Relaxed structures: Bi2Sb4Se6Te3

Sheets with different numbers of layers were taken from layered Bi2Sb4Se6Te3, stacked as in the bulk. Each sheet stands free in vacuum, and its atoms and in-plane lattice relaxed.

Bi2Sb4Se6Te3 (C2/m), relaxed in PBE+D3(BJ) (VASP):
{"group": "C2/m", "cell": {"a": 19.324, "b": 4.146, "c": 13.566, "beta": 127.88}, "sites": [["Bi", "4i", 0.0416, 0.5, 0.863], ["Sb", "4i", 0.1281, 0, 0.4683], ["Sb", "4i", 0.2077, 0, 0.201], ["Se", "4i", 0.0517, 0, 0.7251], ["Se", "4i", 0.1136, 0.5, 0.5954], ["Se", "4i", 0.2267, 0.5, 0.0783], ["Te", "2a", 0, 0, 0], ["Te", "4i", 0.1667, 0.5, 0.3336]]}

A sheet of Bi2Sb4Se6Te3 (C2/m), 1 layer, relaxed in PBE+D3(BJ) (VASP):
15
Lattice="10.9166 0.0019 0 -0.7769 4.0426 0 0 0 20.2553" pbc="T T F"
Se 0.894 2.268 6.531
Se 7.69 3.574 6.463
Se 4.671 0.898 6.563
Bi 9.346 1.796 7.999
Sb 2.373 0.456 8.074
Sb 5.458 3.145 8.06
Te 0 0 10.128
Te 7.004 1.346 10.111
Te 3.136 2.699 10.145
Sb 4.682 0.9 12.195
Sb 7.767 3.589 12.182
Bi 0.794 2.249 12.257
Se 9.246 1.777 13.724
Se 5.469 3.147 13.693
Se 2.45 0.471 13.793

A sheet of Bi2Sb4Se6Te3 (C2/m), 2 layers, relaxed in PBE+D3(BJ) (VASP):
30
Lattice="10.9479 0.0018 0 -0.7792 4.0544 0 0 0 29.8443" pbc="T T F"
Se 7.704 3.583 6.438
Se 4.683 0.9 6.547
Se 0.894 2.274 6.508
Sb 2.368 0.455 8.042
Bi 9.363 1.799 7.964
Sb 5.466 3.153 8.034
Te 7.032 1.351 10.086
Te 3.142 2.706 10.106
Te 10.158 4.054 10.093
Sb 4.687 0.901 12.136
Bi 0.789 2.254 12.206
Sb 7.783 3.598 12.152
Se 5.465 3.152 13.645
Se 2.451 0.471 13.736
Se 9.288 1.785 13.702
Se 0.1 0.019 16.142
Se 6.937 1.333 16.108
Se 3.144 2.706 16.199
Bi 7.82 3.605 17.638
Sb 4.701 0.903 17.708
Sb 0.826 2.261 17.692
Te 5.467 3.153 19.739
Te 2.356 0.453 19.758
Te 9.398 1.806 19.751
Sb 7.02 1.349 21.802
Sb 3.142 2.706 21.811
Bi 0.025 0.005 21.88
Se 4.705 0.904 23.298
Se 7.715 3.585 23.336
Se 0.905 2.276 23.406
